Relaxed structures: InVO4

Biaxial strain was applied to InVO4 in the (001) plane. Positive strain is tensile. The atoms and the rest of the lattice relaxed, so that the only stress is the imposed one.

InVO4 (P2/c), -3% biaxial strain in the (001) plane, relaxed in r2SCAN (our DFT code):
{"group": "P2/c", "cell": {"a": 4.596, "b": 5.462, "c": 5.073, "beta": 92.98}, "sites": [["In", "2e", 0, 0.2008, 0.75], ["O", "4g", 0.2501, 0.1188, 0.1104], ["O", "4g", 0.2847, 0.4035, 0.538], ["V", "2f", 0.5, 0.3213, 0.25]]}

InVO4 (P2/c), -3% biaxial strain in the (001) plane, relaxed in PBEsol (our DFT code):
{"group": "P2/c", "cell": {"a": 4.592, "b": 5.463, "c": 5.065, "beta": 92.92}, "sites": [["In", "2e", 0, 0.2002, 0.75], ["O", "4g", 0.2495, 0.1191, 0.1116], ["O", "4g", 0.2859, 0.4042, 0.5399], ["V", "2f", 0.5, 0.3226, 0.25]]}

InVO4 (P2/c), -3% biaxial strain in the (001) plane, relaxed in BEEF-vdW (VASP):
{"group": "P2/c", "cell": {"a": 4.658, "b": 5.578, "c": 5.141, "beta": 92.55}, "sites": [["In", "2e", 0, 0.1992, 0.75], ["O", "4g", 0.2508, 0.1212, 0.1108], ["O", "4g", 0.2866, 0.4027, 0.5404], ["V", "2f", 0.5, 0.3217, 0.25]]}

InVO4 (P2/c), -3% biaxial strain in the (001) plane, relaxed in r2SCAN+rVV10 (our DFT code):
{"group": "P2/c", "cell": {"a": 4.587, "b": 5.433, "c": 5.063, "beta": 93.2}, "sites": [["In", "2e", 0, 0.2028, 0.75], ["O", "4g", 0.2502, 0.1167, 0.11], ["O", "4g", 0.2834, 0.4048, 0.5361], ["V", "2f", 0.5, 0.3205, 0.25]]}

InVO4 (P2/c), -1.5% biaxial strain in the (001) plane, relaxed in r2SCAN (our DFT code):
{"group": "P2/c", "cell": {"a": 4.667, "b": 5.547, "c": 5.006, "beta": 92.53}, "sites": [["In", "2e", 0, 0.2002, 0.75], ["O", "4g", 0.2507, 0.1212, 0.1109], ["O", "4g", 0.2873, 0.4034, 0.5413], ["V", "2f", 0.5, 0.3202, 0.25]]}

InVO4 (P2/c), -1.5% biaxial strain in the (001) plane, relaxed in PBEsol (our DFT code):
{"group": "P2/c", "cell": {"a": 4.663, "b": 5.547, "c": 4.997, "beta": 92.46}, "sites": [["In", "2e", 0, 0.1997, 0.75], ["O", "4g", 0.2501, 0.1214, 0.1122], ["O", "4g", 0.2885, 0.4042, 0.5433], ["V", "2f", 0.5, 0.3214, 0.25]]}

InVO4 (P2/c), -1.5% biaxial strain in the (001) plane, relaxed in BEEF-vdW (VASP):
{"group": "P2/c", "cell": {"a": 4.73, "b": 5.664, "c": 5.076, "beta": 92.17}, "sites": [["In", "2e", 0, 0.1996, 0.75], ["O", "4g", 0.2515, 0.1233, 0.111], ["O", "4g", 0.2889, 0.4027, 0.5428], ["V", "2f", 0.5, 0.3203, 0.25]]}

InVO4 (P2/c), -1.5% biaxial strain in the (001) plane, relaxed in r2SCAN+rVV10 (our DFT code):
{"group": "P2/c", "cell": {"a": 4.658, "b": 5.517, "c": 4.997, "beta": 92.72}, "sites": [["In", "2e", 0, 0.2017, 0.75], ["O", "4g", 0.2507, 0.1193, 0.1107], ["O", "4g", 0.2863, 0.4046, 0.54], ["V", "2f", 0.5, 0.3197, 0.25]]}

InVO4 (P2/c), +1.5% biaxial strain in the (001) plane, relaxed in r2SCAN (our DFT code):
{"group": "P2/c", "cell": {"a": 4.809, "b": 5.715, "c": 4.879, "beta": 91.87}, "sites": [["In", "2e", 0, 0.2021, 0.75], ["O", "4g", 0.2525, 0.1259, 0.1105], ["O", "4g", 0.2917, 0.4032, 0.546], ["V", "2f", 0.5, 0.3177, 0.25]]}

InVO4 (P2/c), +1.5% biaxial strain in the (001) plane, relaxed in PBEsol (our DFT code):
{"group": "P2/c", "cell": {"a": 4.805, "b": 5.716, "c": 4.868, "beta": 91.81}, "sites": [["In", "2e", 0, 0.2015, 0.75], ["O", "4g", 0.2517, 0.1261, 0.112], ["O", "4g", 0.293, 0.4043, 0.5481], ["V", "2f", 0.5, 0.319, 0.25]]}

InVO4 (P2/c), +1.5% biaxial strain in the (001) plane, relaxed in BEEF-vdW (VASP):
{"group": "P2/c", "cell": {"a": 4.874, "b": 5.837, "c": 4.954, "beta": 91.74}, "sites": [["In", "2e", 0, 0.2042, 0.75], ["O", "4g", 0.2537, 0.1276, 0.1095], ["O", "4g", 0.2925, 0.4028, 0.5452], ["V", "2f", 0.5, 0.317, 0.25]]}

InVO4 (P2/c), +1.5% biaxial strain in the (001) plane, relaxed in r2SCAN+rVV10 (our DFT code):
{"group": "P2/c", "cell": {"a": 4.8, "b": 5.685, "c": 4.869, "beta": 91.98}, "sites": [["In", "2e", 0, 0.2024, 0.75], ["O", "4g", 0.2523, 0.1243, 0.1108], ["O", "4g", 0.2911, 0.4041, 0.5456], ["V", "2f", 0.5, 0.3176, 0.25]]}

InVO4 (P2/c), +3% biaxial strain in the (001) plane, relaxed in r2SCAN (our DFT code):
{"group": "P2/c", "cell": {"a": 4.88, "b": 5.8, "c": 4.821, "beta": 91.76}, "sites": [["In", "2e", 0, 0.2054, 0.75], ["O", "4g", 0.2537, 0.1284, 0.1092], ["O", "4g", 0.2934, 0.4032, 0.547], ["V", "2f", 0.5, 0.3165, 0.25]]}

InVO4 (P2/c), +3% biaxial strain in the (001) plane, relaxed in PBEsol (our DFT code):
{"group": "P2/c", "cell": {"a": 4.876, "b": 5.801, "c": 4.807, "beta": 91.69}, "sites": [["In", "2e", 0, 0.2046, 0.75], ["O", "4g", 0.2529, 0.1287, 0.1109], ["O", "4g", 0.2947, 0.4045, 0.5493], ["V", "2f", 0.5, 0.3179, 0.25]]}

InVO4 (P2/c), +3% biaxial strain in the (001) plane, relaxed in BEEF-vdW (VASP):
{"group": "P2/c", "cell": {"a": 4.946, "b": 5.923, "c": 4.9, "beta": 91.85}, "sites": [["In", "2e", 0, 0.2101, 0.75], ["O", "4g", 0.2555, 0.1303, 0.1069], ["O", "4g", 0.2936, 0.4033, 0.5445], ["V", "2f", 0.5, 0.3156, 0.25]]}

InVO4 (P2/c), +3% biaxial strain in the (001) plane, relaxed in r2SCAN+rVV10 (our DFT code):
{"group": "P2/c", "cell": {"a": 4.871, "b": 5.769, "c": 4.808, "beta": 91.78}, "sites": [["In", "2e", 0, 0.2049, 0.75], ["O", "4g", 0.2534, 0.1268, 0.1098], ["O", "4g", 0.2929, 0.404, 0.5472], ["V", "2f", 0.5, 0.3164, 0.25]]}

InVO4 (P2/c), +3% biaxial strain in the (001) plane, other dimensions held, relaxed in r2SCAN (our DFT code):
{"group": "P2/c", "cell": {"a": 4.88, "b": 5.8, "c": 4.942, "beta": 92.22}, "sites": [["In", "2e", 0, 0.2063, 0.75], ["O", "4g", 0.2534, 0.1307, 0.1085], ["O", "4g", 0.2941, 0.4005, 0.5445], ["V", "2f", 0.5, 0.3178, 0.25]]}

InVO4 (P2/c), +3% biaxial strain in the (001) plane, other dimensions held, relaxed in PBEsol (our DFT code):
{"group": "P2/c", "cell": {"a": 4.876, "b": 5.801, "c": 4.931, "beta": 92.15}, "sites": [["In", "2e", 0, 0.2051, 0.75], ["O", "4g", 0.2525, 0.1312, 0.1103], ["O", "4g", 0.2958, 0.4016, 0.547], ["V", "2f", 0.5, 0.3195, 0.25]]}

InVO4 (P2/c), +3% biaxial strain in the (001) plane, other dimensions held, relaxed in BEEF-vdW (VASP):
{"group": "P2/c", "cell": {"a": 4.946, "b": 5.923, "c": 5.014, "beta": 91.96}, "sites": [["In", "2e", 0, 0.2104, 0.75], ["O", "4g", 0.2555, 0.1322, 0.1066], ["O", "4g", 0.2942, 0.4007, 0.5425], ["V", "2f", 0.5, 0.316, 0.25]]}

InVO4 (P2/c), +3% biaxial strain in the (001) plane, other dimensions held, relaxed in r2SCAN+rVV10 (our DFT code):
{"group": "P2/c", "cell": {"a": 4.871, "b": 5.769, "c": 4.932, "beta": 92.35}, "sites": [["In", "2e", 0, 0.2059, 0.75], ["O", "4g", 0.2529, 0.1291, 0.1092], ["O", "4g", 0.2937, 0.4013, 0.5446], ["V", "2f", 0.5, 0.3178, 0.25]]}
